Relaxed structures: Mg3Zr

In Mg3Zr, every Mg atom was replaced by Al, Sc or Cd. Each began in the structure of Mg3Zr, and the atoms and the lattice relaxed within its symmetry.

Mg3Zr (P4/mmm), relaxed in r2SCAN (our DFT code):
{"group": "P4/mmm", "cell": {"a": 3.194, "c": 8.698}, "sites": [["Mg", "1a", 0, 0, 0], ["Mg", "2h", 0.5, 0.5, 0.2473], ["Zr", "1b", 0, 0, 0.5]]}

Mg3Zr (P4/mmm), relaxed in LDA (VASP):
{"group": "P4/mmm", "cell": {"a": 3.128, "c": 8.612}, "sites": [["Mg", "1a", 0, 0, 0], ["Mg", "2h", 0.5, 0.5, 0.2493], ["Zr", "1b", 0, 0, 0.5]]}

Mg3Zr (P4/mmm), relaxed in SCAN+rVV10 (VASP):
{"group": "P4/mmm", "cell": {"a": 3.183, "c": 8.694}, "sites": [["Mg", "1a", 0, 0, 0], ["Mg", "2h", 0.5, 0.5, 0.2492], ["Zr", "1b", 0, 0, 0.5]]}

Mg3Zr (P4/mmm), relaxed in rSCAN (VASP):
{"group": "P4/mmm", "cell": {"a": 3.187, "c": 8.685}, "sites": [["Mg", "1a", 0, 0, 0], ["Mg", "2h", 0.5, 0.5, 0.2475], ["Zr", "1b", 0, 0, 0.5]]}

Al3Zr (P4/mmm), relaxed in SCAN+rVV10 (VASP):
{"group": "P4/mmm", "cell": {"a": 2.896, "c": 8.504}, "sites": [["Al", "1a", 0, 0, 0], ["Al", "2h", 0.5, 0.5, 0.2441], ["Zr", "1b", 0, 0, 0.5]]}

Al3Zr (P4/mmm), relaxed in rSCAN (VASP):
{"group": "P4/mmm", "cell": {"a": 2.884, "c": 8.54}, "sites": [["Al", "1a", 0, 0, 0], ["Al", "2h", 0.5, 0.5, 0.2416], ["Zr", "1b", 0, 0, 0.5]]}

Sc3Zr (P4/mmm), relaxed in LDA (VASP):
{"group": "P4/mmm", "cell": {"a": 3.139, "c": 8.961}, "sites": [["Sc", "1a", 0, 0, 0], ["Sc", "2h", 0.5, 0.5, 0.258], ["Zr", "1b", 0, 0, 0.5]]}

Sc3Zr (P4/mmm), relaxed in SCAN+rVV10 (VASP):
{"group": "P4/mmm", "cell": {"a": 3.215, "c": 9.311}, "sites": [["Sc", "1a", 0, 0, 0], ["Sc", "2h", 0.5, 0.5, 0.2607], ["Zr", "1b", 0, 0, 0.5]]}

Sc3Zr (P4/mmm), relaxed in rSCAN (VASP):
{"group": "P4/mmm", "cell": {"a": 3.242, "c": 9.242}, "sites": [["Sc", "1a", 0, 0, 0], ["Sc", "2h", 0.5, 0.5, 0.2606], ["Zr", "1b", 0, 0, 0.5]]}

Cd3Zr (P4/mmm), relaxed in r2SCAN (our DFT code):
{"group": "P4/mmm", "cell": {"a": 3.184, "c": 8.319}, "sites": [["Cd", "1a", 0, 0, 0], ["Cd", "2h", 0.5, 0.5, 0.2438], ["Zr", "1b", 0, 0, 0.5]]}

Cd3Zr (P4/mmm), relaxed in PBEsol (our DFT code):
{"group": "P4/mmm", "cell": {"a": 3.138, "c": 8.275}, "sites": [["Cd", "1a", 0, 0, 0], ["Cd", "2h", 0.5, 0.5, 0.2441], ["Zr", "1b", 0, 0, 0.5]]}

Cd3Zr (P4/mmm), relaxed in LDA (VASP):
{"group": "P4/mmm", "cell": {"a": 3.105, "c": 8.183}, "sites": [["Cd", "1a", 0, 0, 0], ["Cd", "2h", 0.5, 0.5, 0.2433], ["Zr", "1b", 0, 0, 0.5]]}

Cd3Zr (P4/mmm), relaxed in SCAN+rVV10 (VASP):
{"group": "P4/mmm", "cell": {"a": 3.143, "c": 8.286}, "sites": [["Cd", "1a", 0, 0, 0], ["Cd", "2h", 0.5, 0.5, 0.2427], ["Zr", "1b", 0, 0, 0.5]]}

Cd3Zr (P4/mmm), relaxed in rSCAN (VASP):
{"group": "P4/mmm", "cell": {"a": 3.183, "c": 8.344}, "sites": [["Cd", "1a", 0, 0, 0], ["Cd", "2h", 0.5, 0.5, 0.2443], ["Zr", "1b", 0, 0, 0.5]]}

Al3Zr (P4/mmm), held on the lattice of Mg3Zr, relaxed in r2SCAN (our DFT code):
{"group": "P4/mmm", "cell": {"a": 3.194, "c": 8.698}, "sites": [["Al", "1a", 0, 0, 0], ["Al", "2h", 0.5, 0.5, 0.2555], ["Zr", "1b", 0, 0, 0.5]]}

Al3Zr (P4/mmm), held on the lattice of Mg3Zr, relaxed in LDA (VASP):
{"group": "P4/mmm", "cell": {"a": 3.128, "c": 8.611}, "sites": [["Al", "1a", 0, 0, 0], ["Al", "2h", 0.5, 0.5, 0.2579], ["Zr", "1b", 0, 0, 0.5]]}

Al3Zr (P4/mmm), held on the lattice of Mg3Zr, relaxed in SCAN+rVV10 (VASP):
{"group": "P4/mmm", "cell": {"a": 3.183, "c": 8.696}, "sites": [["Al", "1a", 0, 0, 0], ["Al", "2h", 0.5, 0.5, 0.2579], ["Zr", "1b", 0, 0, 0.5]]}

Al3Zr (P4/mmm), held on the lattice of Mg3Zr, relaxed in rSCAN (VASP):
{"group": "P4/mmm", "cell": {"a": 3.187, "c": 8.685}, "sites": [["Al", "1a", 0, 0, 0], ["Al", "2h", 0.5, 0.5, 0.2567], ["Zr", "1b", 0, 0, 0.5]]}
